Relaxed structures: AlBN2

Biaxial strain was applied to AlBN2 in the (001) plane. Positive strain is tensile. Indices refer to the conventional cell of the ordered crystal (Cm). The atoms and the rest of the lattice relaxed, so that the only stress is the imposed one.

AlBN2 (Cm), relaxed in PBE (VASP):
{"group": "Cm", "cell": {"a": 11.399, "b": 2.676, "c": 4.902, "beta": 108.88}, "sites": [["Al", "2a", 0.2096, 0.5, 0.0284], ["Al", "2a", 0.4492, 0.5, 0.982], ["B", "2a", 0.0103, 0.5, 0.5296], ["B", "2a", 0.2545, 0, 0.5687], ["N", "2a", 0.0355, 0.5, 0.8494], ["N", "2a", 0.2461, 0.5, 0.4283], ["N", "2a", 0.2952, 0, 0.8954], ["N", "2a", 0.4996, 0.5, 0.3847]]}

AlBN2 (Cm), relaxed in PW91 (SIESTA):
{"group": "Cm", "cell": {"a": 11.387, "b": 2.689, "c": 4.918, "beta": 108.98}, "sites": [["Al", "2a", 0.2098, 0.5, 0.0296], ["Al", "2a", 0.4491, 0.5, 0.9807], ["B", "2a", 0.0102, 0.5, 0.5285], ["B", "2a", 0.2538, 0, 0.5692], ["N", "2a", 0, 0, 0.3835], ["N", "2a", 0.0354, 0.5, 0.8492], ["N", "2a", 0.2464, 0.5, 0.4289], ["N", "2a", 0.2953, 0, 0.897]]}

AlBN2 (Cm), -1% biaxial strain in the (001) plane, relaxed in PBE (VASP):
{"group": "Cm", "cell": {"a": 11.285, "b": 2.649, "c": 4.91, "beta": 108.68}, "sites": [["Al", "2a", 0.2094, 0.5, 0.0302], ["Al", "2a", 0.4485, 0.5, 0.982], ["B", "2a", 0.0105, 0.5, 0.5292], ["B", "2a", 0.2544, 0, 0.5694], ["N", "2a", 0.0356, 0.5, 0.848], ["N", "2a", 0.2461, 0.5, 0.4287], ["N", "2a", 0.2957, 0, 0.8956], ["N", "2a", 0.4997, 0.5, 0.3836]]}

AlBN2 (Cm), -1% biaxial strain in the (001) plane, relaxed in PW91 (SIESTA):
{"group": "Cm", "cell": {"a": 11.273, "b": 2.662, "c": 4.926, "beta": 108.82}, "sites": [["Al", "2a", 0.2096, 0.5, 0.0314], ["Al", "2a", 0.4485, 0.5, 0.9806], ["B", "2a", 0.0104, 0.5, 0.5282], ["B", "2a", 0.2536, 0, 0.5699], ["N", "2a", 0.0002, 0, 0.3824], ["N", "2a", 0.0355, 0.5, 0.8478], ["N", "2a", 0.2464, 0.5, 0.4292], ["N", "2a", 0.2957, 0, 0.8971]]}

AlBN2 (Cm), -0.5% biaxial strain in the (001) plane, relaxed in PBE (VASP):
{"group": "Cm", "cell": {"a": 11.342, "b": 2.662, "c": 4.906, "beta": 108.78}, "sites": [["Al", "2a", 0.2095, 0.5, 0.0293], ["Al", "2a", 0.4489, 0.5, 0.982], ["B", "2a", 0.0104, 0.5, 0.5294], ["B", "2a", 0.2545, 0, 0.569], ["N", "2a", 0.0356, 0.5, 0.8488], ["N", "2a", 0.2461, 0.5, 0.4285], ["N", "2a", 0.2955, 0, 0.8955], ["N", "2a", 0.4996, 0.5, 0.3842]]}

AlBN2 (Cm), -0.5% biaxial strain in the (001) plane, relaxed in PW91 (SIESTA):
{"group": "Cm", "cell": {"a": 11.33, "b": 2.676, "c": 4.922, "beta": 108.89}, "sites": [["Al", "2a", 0.2097, 0.5, 0.0305], ["Al", "2a", 0.4488, 0.5, 0.9807], ["B", "2a", 0.0103, 0.5, 0.5284], ["B", "2a", 0.2537, 0, 0.5696], ["N", "2a", 0.0001, 0, 0.3829], ["N", "2a", 0.0355, 0.5, 0.8485], ["N", "2a", 0.2464, 0.5, 0.4291], ["N", "2a", 0.2955, 0, 0.897]]}

AlBN2 (Cm), +0.5% biaxial strain in the (001) plane, relaxed in PBE (VASP):
{"group": "Cm", "cell": {"a": 11.456, "b": 2.689, "c": 4.898, "beta": 108.99}, "sites": [["Al", "2a", 0.2098, 0.5, 0.0276], ["Al", "2a", 0.4496, 0.5, 0.982], ["B", "2a", 0.0101, 0.5, 0.5298], ["B", "2a", 0.2545, 0, 0.5684], ["N", "2a", 0.0354, 0.5, 0.8501], ["N", "2a", 0.2462, 0.5, 0.4282], ["N", "2a", 0.2948, 0, 0.8953], ["N", "2a", 0.4996, 0.5, 0.3852]]}

AlBN2 (Cm), +0.5% biaxial strain in the (001) plane, relaxed in PW91 (SIESTA):
{"group": "Cm", "cell": {"a": 11.444, "b": 2.702, "c": 4.914, "beta": 109.07}, "sites": [["Al", "2a", 0.2099, 0.5, 0.0288], ["Al", "2a", 0.4495, 0.5, 0.9807], ["B", "2a", 0.0101, 0.5, 0.5287], ["B", "2a", 0.2538, 0, 0.5689], ["N", "2a", 0.0354, 0.5, 0.8499], ["N", "2a", 0.2464, 0.5, 0.4288], ["N", "2a", 0.295, 0, 0.8969], ["N", "2a", 0.5, 0.5, 0.384]]}

AlBN2 (Cm), +1% biaxial strain in the (001) plane, relaxed in PBE (VASP):
{"group": "Cm", "cell": {"a": 11.513, "b": 2.702, "c": 4.894, "beta": 109.11}, "sites": [["Al", "2a", 0.2099, 0.5, 0.0269], ["Al", "2a", 0.45, 0.5, 0.982], ["B", "2a", 0.01, 0.5, 0.53], ["B", "2a", 0.2545, 0, 0.5682], ["N", "2a", 0.0353, 0.5, 0.8507], ["N", "2a", 0.2462, 0.5, 0.4281], ["N", "2a", 0.2944, 0, 0.8952], ["N", "2a", 0.4995, 0.5, 0.3856]]}

AlBN2 (Cm), +1% biaxial strain in the (001) plane, relaxed in PW91 (SIESTA):
{"group": "Cm", "cell": {"a": 11.501, "b": 2.716, "c": 4.909, "beta": 109.14}, "sites": [["Al", "2a", 0.21, 0.5, 0.028], ["Al", "2a", 0.4499, 0.5, 0.9807], ["B", "2a", 0.01, 0.5, 0.5288], ["B", "2a", 0.2539, 0, 0.5687], ["N", "2a", 0.0353, 0.5, 0.8505], ["N", "2a", 0.2463, 0.5, 0.4287], ["N", "2a", 0.2947, 0, 0.8968], ["N", "2a", 0.4999, 0.5, 0.3844]]}

AlBN2 (Cm), +1% biaxial strain in the (001) plane, other dimensions held, relaxed in PBE (VASP):
{"group": "Cm", "cell": {"a": 11.513, "b": 2.702, "c": 4.907, "beta": 109.06}, "sites": [["Al", "2a", 0.21, 0.5, 0.0271], ["Al", "2a", 0.4502, 0.5, 0.9825], ["B", "2a", 0.01, 0.5, 0.5302], ["B", "2a", 0.2545, 0, 0.5681], ["N", "2a", 0.0354, 0.5, 0.8505], ["N", "2a", 0.2461, 0.5, 0.4279], ["N", "2a", 0.2944, 0, 0.8947], ["N", "2a", 0.4994, 0.5, 0.3858]]}

AlBN2 (Cm), +1% biaxial strain in the (001) plane, other dimensions held, relaxed in PW91 (SIESTA):
{"group": "Cm", "cell": {"a": 11.501, "b": 2.716, "c": 4.923, "beta": 109.14}, "sites": [["Al", "2a", 0.2101, 0.5, 0.0282], ["Al", "2a", 0.4501, 0.5, 0.9812], ["B", "2a", 0.0099, 0.5, 0.529], ["B", "2a", 0.2538, 0, 0.5686], ["N", "2a", 0.0354, 0.5, 0.8503], ["N", "2a", 0.2463, 0.5, 0.4285], ["N", "2a", 0.2946, 0, 0.8963], ["N", "2a", 0.4998, 0.5, 0.3846]]}
